Relaxed structures: CuVO3

In CuVO3, a fraction x of the Cu atoms was replaced by Ag. Every composition used one cell of 20 atoms with 4 of these sites, and the atoms and the lattice relaxed.

Cu3AgV4O12 (Im-3), relaxed in r2SCAN (VASP):
{"group": "Im-3", "cell": {"a": 7.248}, "sites": [["Ag", "2a", 0, 0, 0], ["Cu", "6b", 0, 0, 0.5], ["O", "24g", 0, 0.305, 0.1878], ["V", "8c", 0.25, 0.25, 0.25]]}

Cu3AgV4O12 (Im-3), relaxed in PBEsol (VASP):
{"group": "Im-3", "cell": {"a": 7.222}, "sites": [["Ag", "2a", 0, 0, 0], ["Cu", "6b", 0, 0, 0.5], ["O", "24g", 0, 0.3054, 0.1869], ["V", "8c", 0.25, 0.25, 0.25]]}

CuAgV2O6 (Immm), relaxed in PBEsol (VASP):
{"group": "Immm", "cell": {"a": 7.254, "b": 7.306, "c": 7.316}, "sites": [["Ag", "2a", 0, 0, 0], ["Ag", "2c", 0, 0, 0.5], ["Cu", "2b", 0, 0.5, 0.5], ["Cu", "2d", 0, 0.5, 0], ["O", "8l", 0, 0.2009, 0.2887], ["O", "8m", 0.1987, 0.5, 0.3147], ["O", "8n", 0.1919, 0.308, 0], ["V", "8k", 0.25, 0.25, 0.25]]}

AgVO3 (Im-3), unstable to distortion according to a learned potential, relaxed in r2SCAN (VASP):
{"group": "Im-3", "cell": {"a": 7.458}, "sites": [["Ag", "2a", 0, 0, 0], ["Ag", "6b", 0, 0, 0.5], ["O", "24g", 0, 0.2819, 0.2128], ["V", "8c", 0.25, 0.25, 0.25]]}

AgVO3 (Im-3), unstable to distortion according to a learned potential, relaxed in PBEsol (VASP):
{"group": "Im-3", "cell": {"a": 7.417}, "sites": [["Ag", "2a", 0, 0, 0], ["Ag", "6b", 0, 0, 0.5], ["O", "24g", 0, 0.2861, 0.2071], ["V", "8c", 0.25, 0.25, 0.25]]}
